Relaxed structures from a DFT study of interstitial N in SiC (F-43m)

They can include metastable forms and reference structures, such as a clean host or a free molecule. Learned potentials proposed many of the starting structures, and made any amorphous part.

A periodic cell (C72NSi72, charge -1), relaxed in r2SCAN:
145
Lattice="-8.7134 -6.535 6.535 -8.7134 -6.535 -6.535 8.7134 -6.535 6.535" pbc="T T T"
Si -6.533 -6.538 -4.362
C -5.456 -9.793 -3.266
C -7.626 -7.62 -3.271
C -5.446 -5.446 -3.27
Si -4.372 -10.876 -2.171
Si -10.868 -8.737 -2.183
Si -6.541 -8.706 -2.174
Si -4.357 -6.534 -2.179
C -5.453 -11.978 -1.083
C -12.001 -9.81 -1.118
C -7.626 -9.802 -1.087
C -3.266 -9.796 -1.089
C -9.796 -7.626 -1.098
C -5.446 -7.616 -1.095
C -3.267 -5.444 -1.093
Si -8.706 -13.066 0.01
Si -4.361 -13.066 0.006
Si -10.93 -10.894 -0.037
Si -6.539 -10.878 0.013
Si -2.181 -10.891 0.002
Si -8.709 -8.7 0.002
Si -4.366 -8.713 0.001
Si -6.54 -6.512 -0.02
Si -2.177 -6.533 -0.003
Si -4.354 -4.355 -0.003
Si -2.181 -2.178 0.003
C -9.893 -9.785 1.014
C -7.613 -7.573 1.044
C -9.797 -14.158 1.092
C -5.447 -14.158 1.093
C -11.987 -11.988 1.084
C -7.626 -11.967 1.113
C -3.266 -11.982 1.09
C 1.09 -11.985 1.083
C -5.447 -9.803 1.075
C -1.091 -9.798 1.087
C -3.27 -7.62 1.085
C 1.095 -7.633 1.097
C -5.443 -5.436 1.079
C -1.078 -5.443 1.076
C -3.266 -3.269 1.088
C 1.097 -3.272 1.086
C -1.081 -1.093 1.084
Si -8.836 -10.877 2.09
Si -13.068 -15.249 2.182
Si -8.708 -15.246 2.182
Si -10.899 -13.08 2.178
Si -6.522 -13.066 2.206
Si -2.172 -13.075 2.172
Si -13.066 -10.897 2.178
Si -4.371 -10.901 2.193
Si -0.001 -10.89 2.171
Si -10.919 -8.699 2.164
Si -6.549 -8.72 2.2
Si -2.188 -8.713 2.178
Si 2.184 -8.717 2.182
Si -4.359 -6.526 2.177
Si 0.002 -6.535 2.176
Si -2.168 -4.358 2.173
Si 2.183 -4.359 2.179
Si 0.009 -2.182 2.173
C -8.025 -9.557 2.997
C -9.896 -7.542 3.246
C -9.784 -16.334 3.285
C -11.985 -14.162 3.27
C -7.619 -14.161 3.273
C -3.221 -14.204 3.261
C -5.329 -12.105 3.299
C -9.817 -11.992 3.26
C -1.09 -11.978 3.26
C -11.983 -9.802 3.267
C -3.274 -9.806 3.269
C 1.089 -9.798 3.261
C -5.435 -7.592 3.265
C -1.091 -7.623 3.262
C 3.272 -7.628 3.274
C 1.095 -5.452 3.267
C -3.259 -5.441 3.261
C -1.068 -3.282 3.263
N -6.755 -9.926 3.501
Si -8.699 -13.059 4.346
Si 2.179 -10.883 4.348
Si -8.834 -8.628 4.32
Si -6.535 -6.544 4.341
Si -4.369 -4.362 4.341
Si -8.705 -17.43 4.364
Si -6.531 -15.251 4.359
Si -10.887 -15.244 4.361
Si -4.279 -13.143 4.372
Si -0.001 -13.064 4.352
Si -10.889 -10.89 4.353
Si -2.18 -10.893 4.356
Si -4.369 -8.725 4.365
Si -0.001 -8.709 4.353
Si 4.36 -8.712 4.362
Si -2.179 -6.536 4.355
Si 2.183 -6.535 4.361
Si 0.009 -4.364 4.36
Si -6.268 -11.063 4.534
C -9.803 -18.514 5.45
C -9.794 -14.149 5.443
C 1.089 -11.959 5.423
C -9.81 -9.795 5.447
C -1.09 -9.796 5.441
C 3.269 -9.8 5.444
C -7.626 -7.651 5.418
C -3.263 -7.624 5.446
C 1.09 -7.622 5.447
C -5.451 -5.449 5.443
C -1.087 -5.449 5.445
C -7.618 -16.338 5.453
C -5.433 -14.178 5.455
C -7.595 -12.001 5.462
C -3.235 -12.001 5.462
C 5.441 -7.618 5.452
C -5.31 -9.839 5.574
Si -6.529 -17.43 6.535
Si -4.354 -15.26 6.535
Si -8.712 -15.246 6.535
Si -2.158 -13.077 6.541
Si -8.696 -10.881 6.519
Si -0.002 -10.886 6.527
Si -6.518 -8.745 6.52
Si -2.173 -8.709 6.539
Si 2.181 -8.711 6.536
Si -8.705 -6.548 6.523
Si -4.361 -6.541 6.53
Si -6.518 -13.093 6.558
Si -4.27 -10.911 6.612
C -5.441 -16.343 7.629
C -3.281 -14.151 7.616
C -5.432 -11.991 7.642
C -1.085 -11.969 7.624
C 1.087 -9.8 7.62
C -5.449 -7.629 7.618
C -3.218 -9.797 7.672
Si -4.354 -13.069 8.726
Si 0.002 -13.065 8.698
Si -2.155 -10.887 8.739
Si 2.174 -10.895 8.706
Si 4.361 -8.719 8.711
C -3.291 -11.95 9.811
C 1.087 -11.979 9.802
C 3.26 -9.803 9.793
Si -2.218 -13.031 10.894

A periodic cell (C72NSi72, charge +1, atomic moments summing to 1.3 μB), relaxed in r2SCAN:
145
Lattice="-8.7134 -6.535 6.535 -8.7134 -6.535 -6.535 8.7134 -6.535 6.535" pbc="T T T"
Si -8.711 -6.535 -6.525
C -9.802 -7.625 -5.436
Si -8.754 -8.705 -4.303
Si -6.544 -6.497 -4.304
C -9.829 -9.804 -3.239
C -5.447 -9.803 -3.249
C -7.637 -7.613 -3.246
C -5.444 -5.425 -3.241
Si -8.732 -10.9 -2.167
Si -4.35 -10.897 -2.168
Si -10.916 -8.711 -2.168
Si -6.544 -8.71 -2.168
Si -4.353 -6.525 -2.166
C -12.003 -9.803 -1.09
C -7.637 -9.806 -1.089
C -3.257 -9.801 -1.089
C -9.822 -7.617 -1.09
C -5.448 -7.619 -1.089
C -3.259 -5.437 -1.089
Si -10.918 -10.898 -0.011
Si -6.543 -10.899 -0.011
Si -2.164 -10.896 -0.012
Si -8.731 -8.711 -0.013
Si -4.351 -8.708 -0.011
Si -6.542 -6.524 -0.014
Si -2.164 -6.523 -0.01
Si -4.352 -4.345 -0.009
Si -2.173 -2.18 0.004
C -11.991 -11.993 1.085
C -7.637 -11.993 1.07
C -3.256 -11.991 1.065
C 1.091 -11.98 1.099
C -9.83 -9.804 1.06
C -5.447 -9.804 1.072
C -1.065 -9.802 1.061
C -7.638 -7.615 1.064
C -3.256 -7.613 1.069
C 1.096 -7.613 1.085
C -5.451 -5.425 1.061
C -1.076 -5.44 1.085
C -3.262 -3.267 1.09
C -14.157 -14.109 1.172
C 1.036 -3.27 1.174
Si -6.542 -13.111 2.127
Si -8.756 -10.9 2.125
Si -4.344 -10.905 2.126
Si -6.55 -8.701 2.125
Si -2.139 -8.706 2.126
Si -4.352 -6.494 2.125
Si -13.061 -15.24 2.224
Si -10.899 -13.075 2.178
Si -2.183 -13.068 2.177
Si -13.072 -10.893 2.182
Si -0.003 -10.888 2.177
Si -10.891 -8.718 2.178
Si 2.177 -8.713 2.182
Si -8.711 -6.539 2.177
Si 0.004 -6.531 2.178
Si -2.175 -4.354 2.178
Si 2.168 -4.367 2.226
C -5.439 -12.033 3.188
C -7.679 -9.797 3.184
C -3.217 -9.81 3.186
C -5.455 -7.571 3.184
C -9.778 -16.337 3.296
C -11.972 -14.151 3.289
C -7.622 -14.161 3.257
C -3.275 -14.152 3.269
C -9.803 -11.981 3.257
C -1.101 -11.976 3.268
C -11.976 -9.806 3.266
C 1.082 -9.8 3.266
C -9.793 -7.63 3.269
C -1.091 -7.626 3.257
C 3.263 -7.647 3.295
C 1.078 -5.455 3.29
C -3.272 -5.446 3.256
Si -6.623 -10.977 4.122
Si -4.271 -8.624 4.121
Si -8.705 -13.064 4.343
Si -2.189 -6.541 4.343
Si -8.692 -17.431 4.367
Si -10.876 -15.242 4.367
Si -6.53 -15.249 4.351
Si -4.37 -13.069 4.355
Si -0.015 -13.059 4.366
Si -10.887 -10.891 4.353
Si -2.184 -10.88 4.354
Si 2.172 -10.879 4.364
Si -8.71 -8.726 4.354
Si -0.007 -8.715 4.353
Si 4.361 -8.727 4.365
Si -6.524 -6.538 4.353
Si 2.172 -6.546 4.369
Si -4.364 -4.358 4.35
N -5.451 -9.794 4.697
C -7.605 -16.338 5.446
C -5.447 -14.155 5.446
C -9.78 -14.145 5.445
C 1.078 -11.97 5.444
C -7.578 -11.935 5.426
C -9.795 -9.803 5.446
C -1.099 -9.803 5.445
C 3.267 -9.803 5.446
C -3.315 -7.67 5.426
C 1.078 -7.634 5.447
C 5.455 -7.636 5.445
C -5.448 -5.452 5.445
C -1.114 -5.461 5.446
C 3.267 -5.452 5.446
C -3.294 -11.958 5.461
C -7.598 -7.651 5.461
C -5.451 -9.814 6.03
Si -6.531 -17.427 6.541
Si -8.69 -15.243 6.524
Si -4.364 -15.249 6.542
Si -6.516 -13.063 6.539
Si -2.182 -13.072 6.546
Si -8.705 -10.873 6.538
Si -0.007 -10.891 6.539
Si -2.189 -8.733 6.537
Si 2.172 -8.726 6.526
Si -4.378 -6.543 6.537
Si -0.016 -6.548 6.526
Si 4.361 -6.547 6.521
Si -4.26 -10.993 6.751
Si -6.632 -8.618 6.751
C -5.448 -16.338 7.631
C -3.271 -14.161 7.635
C -1.091 -11.981 7.633
C 1.082 -9.805 7.625
C -1.105 -7.632 7.62
C 3.271 -7.646 7.598
C -5.449 -12.034 7.71
C -3.217 -9.802 7.708
Si 2.176 -10.892 8.708
Si -0.005 -8.718 8.713
Si 4.357 -8.715 8.708
Si -4.35 -13.11 8.768
Si -2.139 -10.901 8.767
C -3.256 -11.992 9.824
C 1.094 -11.99 9.803
C 3.266 -9.803 9.795
Si -2.166 -13.082 10.901
C -1.072 -11.99 11.981

A periodic cell (C72NSi72, atomic moments summing to 0.6 μB), relaxed in r2SCAN:
145
Lattice="-8.7134 -6.535 6.535 -8.7134 -6.535 -6.535 8.7134 -6.535 6.535" pbc="T T T"
Si -6.53 -6.531 -4.366
C -7.626 -7.627 -3.286
C -5.432 -5.433 -3.294
Si -10.934 -8.722 -2.233
Si -6.522 -8.73 -2.225
Si -4.317 -6.531 -2.236
C -7.627 -9.869 -1.189
C -9.864 -7.628 -1.183
C -5.383 -7.625 -1.19
C -14.149 -11.973 -1.063
C -5.457 -11.973 -1.087
C -11.98 -9.804 -1.1
C -3.283 -9.797 -1.088
C -3.271 -5.449 -1.101
Si -8.756 -8.763 -0.223
Si -6.49 -6.497 -0.223
Si -13.05 -13.063 0.012
Si -4.387 -13.067 0.013
Si -0.011 -13.067 0.011
Si -10.871 -10.876 -0.011
Si -6.556 -10.878 -0.006
Si -2.199 -10.88 0.01
Si -4.376 -8.696 -0.007
Si -0.008 -8.7 0.01
Si -2.191 -6.539 -0.003
Si -4.38 -4.377 -0.011
Si -0.008 -4.371 0.014
Si -2.203 -2.19 0.013
N -7.605 -7.648 0.328
C -11.952 -11.964 1.087
C -7.625 -11.975 1.09
C -3.293 -11.971 1.091
C 1.087 -11.977 1.089
C -9.747 -9.751 1.068
C -5.48 -9.773 1.107
C -1.103 -9.792 1.089
C -3.281 -7.627 1.09
C 1.088 -7.627 1.09
C -5.503 -5.504 1.068
C -1.103 -5.46 1.09
C -3.3 -3.289 1.088
C 1.088 -3.276 1.09
C -1.105 -1.094 1.09
C -7.63 -7.62 1.717
Si -8.708 -15.253 2.185
Si -10.864 -13.064 2.165
Si -6.545 -13.069 2.186
Si -2.2 -13.068 2.166
Si -13.052 -10.879 2.169
Si -8.691 -10.877 2.186
Si -4.371 -10.886 2.188
Si -0.009 -10.882 2.165
Si -10.873 -8.693 2.185
Si -2.191 -8.713 2.183
Si 2.183 -8.703 2.169
Si -4.377 -6.559 2.186
Si -0.007 -6.551 2.168
Si -2.2 -4.373 2.169
Si 2.183 -4.372 2.165
Si -0.01 -2.187 2.169
Si -6.462 -8.788 2.397
C -11.951 -14.158 3.232
C -3.3 -14.165 3.234
C -1.104 -11.974 3.241
C 1.085 -9.78 3.236
C 1.09 -5.475 3.235
C -1.107 -3.284 3.242
C 3.28 -3.28 3.24
C -9.801 -16.338 3.279
C -7.627 -14.161 3.276
C -9.794 -11.97 3.265
C -5.452 -11.984 3.28
C -11.967 -9.797 3.265
C -3.271 -9.804 3.279
C -1.098 -7.628 3.268
C 3.274 -7.626 3.269
C -3.284 -5.456 3.265
C -7.626 -9.867 3.369
C -9.868 -7.625 3.37
C -5.383 -7.626 3.37
Si -0.016 -13.06 4.312
Si 2.181 -10.856 4.302
Si -0.006 -4.4 4.3
Si -8.72 -17.388 4.414
Si -6.537 -15.251 4.363
Si -10.897 -15.246 4.354
Si -8.716 -13.07 4.363
Si -4.355 -13.076 4.354
Si -10.889 -10.89 4.359
Si -6.532 -10.934 4.414
Si -2.176 -10.898 4.355
Si -8.727 -8.725 4.403
Si -4.316 -8.722 4.415
Si -0.002 -8.716 4.351
Si 4.36 -8.713 4.36
Si -6.526 -6.526 4.402
Si -2.184 -6.541 4.359
Si 2.178 -6.537 4.351
Si -4.363 -4.363 4.358
Si 4.351 -4.356 4.356
C -9.812 -14.158 5.445
C -5.44 -14.164 5.445
C -3.256 -11.99 5.447
C 1.088 -11.925 5.353
C -1.082 -9.815 5.447
C 3.261 -9.805 5.434
C 1.088 -7.627 5.438
C -1.086 -5.449 5.434
C -9.819 -18.504 5.473
C -7.625 -16.313 5.479
C -7.628 -12.009 5.48
C -9.816 -9.814 5.473
C -5.433 -9.818 5.473
C -7.626 -7.625 5.467
C -3.237 -7.627 5.482
C 5.412 -7.625 5.482
Si -6.531 -17.416 6.549
Si -4.347 -15.248 6.531
Si -6.531 -13.087 6.546
Si -2.164 -13.09 6.529
Si -4.341 -10.907 6.545
Si 0.017 -10.909 6.529
Si -6.528 -8.72 6.546
Si -2.152 -8.721 6.548
Si 2.169 -8.72 6.529
Si 0.007 -6.534 6.529
C -5.435 -16.328 7.625
C -3.257 -14.161 7.625
C -5.435 -11.996 7.624
C -1.063 -12.01 7.64
C -3.247 -9.815 7.626
C 1.087 -9.813 7.625
C -5.434 -7.623 7.624
C -1.065 -7.626 7.624
C 3.239 -7.627 7.625
Si -4.347 -13.075 8.719
Si -2.17 -10.9 8.722
Si 2.153 -10.912 8.72
Si -4.34 -8.72 8.7
Si 4.326 -8.723 8.701
Si -0.083 -12.992 8.929
C -3.267 -11.983 9.815
C 3.255 -9.817 9.8
C 1.087 -11.92 9.903
Si -2.222 -13.066 10.951

A periodic cell (C72NSi72, charge +2, atomic moments summing to 0.7 μB), relaxed in r2SCAN:
145
Lattice="-8.7134 -6.535 6.535 -8.7134 -6.535 -6.535 8.7134 -6.535 6.535" pbc="T T T"
N -7.622 -6.124 -5.442
Si -6.414 -6.771 -4.237
C -5.482 -5.458 -3.304
C -7.633 -7.689 -3.226
Si -13.061 -10.878 -2.188
Si -4.344 -10.899 -2.168
Si -10.885 -8.711 -2.182
Si -8.703 -6.532 -2.173
Si -4.355 -6.549 -2.175
Si -6.525 -8.762 -2.137
C -14.177 -11.966 -1.07
C -9.809 -11.98 -1.081
C -5.437 -11.978 -1.081
C -11.979 -9.793 -1.089
C -7.629 -9.822 -1.071
C -3.255 -9.804 -1.085
C -9.795 -7.62 -1.097
C -5.447 -7.631 -1.088
C -3.285 -5.443 -1.1
Si -13.064 -13.068 0.011
Si -8.718 -13.061 0.011
Si -10.891 -10.886 0.001
Si -6.529 -10.898 0.01
Si -2.183 -10.889 0.012
Si -8.713 -8.715 0.002
Si -4.353 -8.713 0.004
Si -6.539 -6.539 0.002
Si -2.191 -6.523 -0.005
Si -4.375 -4.364 -0.004
Si -2.218 -2.228 -0.011
C -9.806 -14.159 1.091
C -11.984 -11.979 1.089
C -7.623 -11.979 1.089
C -3.261 -11.979 1.089
C 1.089 -11.38 1.086
C -9.805 -9.8 1.088
C -5.44 -9.8 1.09
C -1.135 -9.728 1.076
C -7.623 -7.628 1.09
C -3.288 -7.599 1.087
C 1.09 -7.606 1.089
C -5.46 -5.444 1.089
C -1.098 -5.444 1.087
C -3.287 -3.289 1.09
C 1.09 -3.283 1.09
C -1.131 -1.155 1.098
Si -8.714 -15.244 2.177
Si -10.892 -13.072 2.178
Si -6.529 -13.061 2.167
Si -2.182 -13.068 2.169
Si -13.063 -10.891 2.167
Si -8.717 -10.898 2.168
Si -4.354 -10.886 2.178
Si -10.892 -8.714 2.175
Si -6.532 -8.715 2.177
Si -2.221 -8.659 2.192
Si 2.19 -8.658 2.187
Si -8.707 -6.539 2.176
Si -4.375 -6.523 2.182
Si -0.005 -6.521 2.183
Si -2.188 -4.365 2.18
Si 2.186 -4.367 2.185
Si -0.009 -2.229 2.188
Si -0.137 -10.659 2.311
C -1.069 -11.966 3.248
C -7.617 -9.822 3.25
C -9.796 -16.34 3.277
C -5.446 -16.328 3.266
C -11.98 -14.166 3.267
C -3.257 -14.156 3.263
C -7.629 -14.137 3.25
C -9.809 -11.978 3.259
C -5.437 -11.98 3.259
C -11.99 -9.805 3.263
C -3.267 -9.793 3.268
C 1.105 -9.732 3.309
C -9.798 -7.631 3.267
C -5.45 -7.62 3.276
C -1.097 -7.606 3.276
C 3.279 -7.603 3.276
C -3.278 -5.446 3.273
C 1.09 -5.444 3.273
C -1.098 -3.285 3.275
C 3.278 -3.282 3.277
Si -6.522 -15.195 4.314
Si -8.717 -13.056 4.347
Si -4.345 -13.06 4.346
Si -10.901 -10.899 4.346
Si -6.529 -10.903 4.348
Si -8.72 -8.762 4.316
Si -10.886 -15.247 4.36
Si -2.186 -10.878 4.367
Si 2.167 -10.89 4.363
Si -4.361 -8.711 4.361
Si -0.011 -8.661 4.398
Si 4.354 -8.712 4.353
Si -6.544 -6.532 4.351
Si -2.188 -6.524 4.368
Si 2.184 -6.521 4.366
Si -0.004 -4.367 4.366
C -7.637 -16.266 5.402
C -9.811 -14.138 5.437
C -5.435 -14.142 5.437
C -7.622 -11.98 5.441
C -3.254 -11.982 5.441
C 1.09 -11.979 5.443
C -9.81 -9.817 5.437
C -5.436 -9.82 5.439
C -1.087 -9.793 5.447
C 3.263 -9.804 5.437
C -7.613 -7.688 5.406
C 5.448 -7.631 5.447
C -9.763 -18.527 5.484
C -3.276 -7.62 5.451
C 1.096 -7.602 5.463
Si -6.397 -17.194 6.401
Si -8.831 -6.771 6.418
Si -8.723 -15.193 6.526
Si -4.312 -15.195 6.521
Si -6.527 -13.056 6.53
Si -2.158 -13.059 6.532
Si -8.718 -10.902 6.529
Si -4.345 -10.901 6.533
Si 0.005 -10.885 6.538
Si -6.523 -8.764 6.526
Si -2.18 -8.71 6.54
Si 2.18 -8.71 6.537
Si 4.359 -6.537 6.535
C -5.398 -16.265 7.638
C -3.245 -14.135 7.627
C -5.435 -11.98 7.626
C -1.073 -11.98 7.625
C -3.246 -9.825 7.623
C 1.09 -9.796 7.624
C -5.401 -7.691 7.616
C 3.273 -7.623 7.621
Si -4.342 -13.058 8.719
Si -2.158 -10.9 8.717
Si 2.175 -10.884 8.71
Si -4.314 -8.763 8.725
Si 4.359 -8.71 8.708
C -3.247 -11.979 9.814
C 1.091 -11.979 9.806
Si -2.177 -13.084 10.888
Si 0.013 -10.89 10.885

A periodic cell (C36NSi36, atomic moments summing to 0.7 μB), relaxed in r2SCAN:
73
Lattice="0 -4.3567 8.7134 8.7134 0 4.3567 -4.3567 8.7134 0" pbc="T T T"
C 0.997 1.083 1.01
C -1.122 3.271 1.063
Si 2.107 0.011 2.116
Si -0.03 2.183 2.144
Si -2.193 4.363 2.165
Si -0.023 6.543 2.178
C 2.992 1.402 2.996
C 1.017 3.33 3.234
C 3.285 5.401 3.248
C 1.058 -1.081 3.258
C -1.086 1.095 3.269
C -1.121 5.468 3.261
C 1.184 7.514 3.277
N 3.458 0.201 3.456
Si -0.003 0.006 4.344
Si 6.524 2.162 4.328
Si 2.088 2.294 4.342
Si 4.363 4.34 4.341
Si -0.04 4.387 4.347
Si 2.23 6.458 4.361
Si -2.188 6.552 4.355
Si 4.574 -0.268 4.573
C 1.099 1.098 5.421
C -1.103 3.272 5.434
C 3.262 3.269 5.435
C -3.281 5.443 5.436
C 5.43 5.443 5.433
C 3.262 7.601 5.44
C 5.475 1.068 5.469
C 1.088 5.421 5.456
C 3.278 -1.187 5.552
Si -0.016 -2.18 6.52
Si 2.183 -0.001 6.529
Si -0.009 2.182 6.525
Si 4.345 2.173 6.516
Si -2.198 4.349 6.53
Si 2.173 4.345 6.544
Si 4.348 6.53 6.536
Si 6.568 -0.017 6.562
Si 0.002 6.467 6.601
C 1.065 -1.081 7.598
C 5.449 -1.104 7.632
C -1.104 1.094 7.604
C 3.259 1.105 7.599
C -3.296 3.256 7.603
C 1.074 3.266 7.619
C 5.434 3.265 7.606
C -1.113 5.409 7.648
C 3.257 5.439 7.625
Si 2.137 -2.183 8.688
Si 6.533 -2.188 8.723
Si -0.022 0.004 8.695
Si 4.345 0.023 8.674
Si -2.197 2.179 8.694
Si 2.161 2.18 8.698
Si 6.526 2.182 8.701
Si -0.03 4.339 8.722
Si 4.348 4.35 8.706
C 3.231 -1.035 9.726
C 5.411 -3.275 9.811
C 7.617 -1.086 9.793
C 1.062 1.1 9.78
C 5.436 1.086 9.781
C -1.119 3.262 9.782
C 3.251 3.259 9.788
Si 4.339 -2.07 10.797
Si 2.15 0.019 10.86
Si 6.532 0.003 10.875
Si 4.344 2.165 10.874
Si 2.161 4.339 10.889
C 7.591 -3.278 11.945
C 5.443 -1.097 11.96
Si 4.31 4.346 13.027

A periodic cell (C36NSi36, charge +1, atomic moments summing to 1.3 μB), relaxed in r2SCAN:
73
Lattice="0 -4.3567 8.7134 8.7134 0 4.3567 -4.3567 8.7134 0" pbc="T T T"
C 1.088 1.036 1.141
C -1.132 3.266 1.131
Si 2.186 -0.034 2.195
Si -0.007 2.176 2.18
Si -2.213 4.356 2.186
Si 0.006 6.564 2.186
C -1.108 1.092 3.239
C 3.285 1.088 3.241
C 1.09 3.288 3.224
C -1.09 5.442 3.239
C 1.12 7.641 3.241
C 1.082 -1.109 3.259
C 3.279 5.453 3.256
Si -0.018 0.009 4.297
Si 4.402 0.011 4.302
Si 2.188 2.217 4.286
Si 6.555 2.196 4.338
Si -0.003 4.359 4.33
Si 4.367 4.361 4.337
Si -2.176 6.516 4.31
Si 2.186 6.54 4.338
C 3.313 -1.097 5.347
C 1.079 1.147 5.341
C 5.458 1.093 5.405
C -1.096 3.266 5.422
C 3.269 3.268 5.409
C -3.267 5.385 5.358
C 1.08 5.447 5.417
C 5.447 5.447 5.428
C 3.269 7.634 5.418
Si -0.094 -2.265 6.285
Si 2.263 0.095 6.278
Si 6.53 0.005 6.499
Si 0.005 2.182 6.502
Si 4.356 2.171 6.489
Si -2.19 4.349 6.511
Si 2.172 4.354 6.494
Si -0.011 6.543 6.497
Si 4.35 6.535 6.507
N 1.076 -1.073 6.844
C 5.423 -1.086 7.57
C -1.068 1.07 7.608
C 3.226 1.051 7.572
C 5.422 3.241 7.594
C -3.264 3.263 7.601
C 1.086 3.266 7.59
C 3.254 5.438 7.582
C -1.108 5.457 7.61
C 1.088 -1.112 8.177
Si 6.494 -2.184 8.639
Si 4.352 -0.015 8.682
Si -2.181 2.18 8.696
Si 2.162 2.175 8.679
Si 6.524 2.174 8.692
Si 0.004 4.346 8.69
Si 4.338 4.317 8.65
Si -4.337 4.358 8.693
Si 2.282 -2.283 8.893
Si -0.093 0.095 8.886
C 7.561 -1.085 9.703
C 5.452 -3.273 9.771
C 3.325 -1.086 9.845
C 1.099 1.14 9.834
C 5.439 1.085 9.775
C -1.086 3.264 9.787
C 3.267 3.254 9.764
Si 4.403 -2.182 10.898
Si 2.194 0.02 10.888
Si 6.533 -0.009 10.864
Si 4.357 2.175 10.866
Si 2.194 4.352 10.851
C 7.67 -3.231 11.937
C 5.47 -1.087 11.974

A periodic cell (C36NSi36, charge +3), relaxed in HSE06:
73
Lattice="0 -4.3567 8.7134 8.7134 0 4.3567 -4.3567 8.7134 0" pbc="T T T"
N 1.081 0.475 1.09
C 1.091 1.679 1.08
C -1.125 3.31 1.072
Si -2.225 4.398 2.198
Si 0.035 6.502 2.185
Si 2.339 -0.238 2.342
Si -0.208 2.435 2.382
C 3.248 1.083 3.244
C 1.071 -1.13 3.303
C -1.09 1.102 3.266
C 1.103 3.306 3.296
C -1.092 5.449 3.275
C 3.27 5.444 3.268
C 1.091 7.619 3.267
Si 2.149 6.5 4.35
Si 0 0.005 4.375
Si 4.372 -0.005 4.364
Si 2.176 2.18 4.366
Si 6.516 2.174 4.359
Si 4.353 4.348 4.354
Si -0.021 4.391 4.401
Si -2.177 6.506 4.4
C 3.272 -1.086 5.446
C 1.081 1.105 5.433
C 5.44 1.094 5.443
C 3.266 3.264 5.438
C 5.431 5.453 5.44
C -1.093 3.274 5.457
C -3.275 5.432 5.459
C 1.091 5.443 5.463
C 3.23 7.588 5.463
Si 0.003 -2.184 6.519
Si 4.386 -2.161 6.523
Si 6.52 0.013 6.527
Si 2.196 0.051 6.492
Si -0.002 2.185 6.54
Si 4.355 2.191 6.531
Si 2.182 4.345 6.542
Si -2.187 4.361 6.534
Si 4.339 6.502 6.547
C 5.458 -1.082 7.625
C 1.077 -1.046 7.584
C -1.089 1.085 7.615
C 3.271 1.098 7.618
C -3.254 3.226 7.596
C 1.083 3.268 7.624
C 5.442 3.272 7.627
C 3.262 5.434 7.631
C -1.089 5.457 7.63
Si 2.385 -1.918 8.508
Si 6.543 -2.18 8.712
Si 0.001 0.034 8.707
Si 4.398 0.042 8.689
Si -2.173 2.143 8.707
Si 2.18 2.185 8.706
Si 6.514 2.198 8.739
Si 0.021 4.36 8.718
Si 4.347 4.35 8.718
C 5.452 -3.268 9.804
C 3.309 -1.051 9.815
C 7.625 -1.094 9.802
C 1.102 1.081 9.796
C 5.463 1.087 9.806
C -1.057 3.225 9.789
C 3.265 3.261 9.804
Si 4.379 -2.187 10.886
Si 2.19 0.03 10.891
Si 6.541 -0.013 10.895
Si 4.346 2.146 10.859
Si 2.17 4.347 10.877
C 7.642 -3.273 12.001
C 5.445 -1.098 11.98
Si 4.192 4.124 12.909

A periodic cell (C36NSi36, charge +2, net moment 1 μB), relaxed in HSE06:
73
Lattice="0 -4.3567 8.7134 8.7134 0 4.3567 -4.3567 8.7134 0" pbc="T T T"
N 1.091 0.421 1.097
C 1.085 1.688 1.082
C -1.139 3.33 1.074
Si -2.219 4.398 2.191
Si 0.033 6.495 2.186
Si 2.307 -0.234 2.31
Si -0.149 2.41 2.318
C 3.239 1.079 3.233
C 1.078 -1.143 3.314
C -1.078 1.108 3.254
C 1.098 3.326 3.306
C -1.093 5.447 3.281
C 3.269 5.445 3.267
C 1.091 7.616 3.268
Si 0.006 0.009 4.364
Si 4.366 -0.004 4.358
Si -2.185 2.199 4.369
Si 2.171 2.186 4.355
Si 6.524 2.181 4.363
Si 4.353 4.35 4.352
Si -0.015 4.388 4.401
Si -2.174 6.504 4.403
Si 2.147 6.499 4.356
C 3.271 -1.083 5.448
C 1.083 1.113 5.429
C 5.44 1.096 5.439
C 3.263 3.267 5.437
C 5.425 5.455 5.442
C -1.095 3.278 5.459
C -3.273 5.431 5.465
C 1.08 5.444 5.469
C 3.221 7.576 5.457
Si 0.01 -2.177 6.527
Si 4.374 -2.162 6.536
Si 6.529 0.014 6.524
Si 2.189 0.051 6.495
Si -0.005 2.188 6.537
Si 4.356 2.193 6.529
Si 2.177 4.348 6.542
Si -2.188 4.359 6.544
Si 4.338 6.506 6.548
C 5.46 -1.079 7.623
C 1.081 -1.027 7.573
C -1.092 1.089 7.613
C 3.275 1.102 7.615
C -3.262 3.214 7.589
C 1.081 3.269 7.627
C 5.441 3.275 7.627
C 3.26 5.434 7.632
C -1.097 5.46 7.643
Si 2.324 -1.948 8.565
Si 6.543 -2.176 8.713
Si -0.004 0.033 8.702
Si 4.398 0.04 8.693
Si -2.176 2.145 8.707
Si 2.18 2.182 8.705
Si 0.012 4.358 8.725
Si 4.35 4.352 8.721
C 5.456 -3.268 9.806
C 7.63 -1.091 9.8
C 3.32 -1.036 9.809
C 1.104 1.078 9.795
C 5.467 1.09 9.793
C -1.048 3.21 9.796
C 3.265 3.261 9.804
Si 4.371 -2.182 10.88
Si 2.192 0.024 10.892
Si 6.541 -0.008 10.887
Si 4.351 2.145 10.857
Si 2.176 4.346 10.887
C 7.654 -3.274 12.013
C 5.447 -1.097 11.975
Si 4.226 4.129 12.945
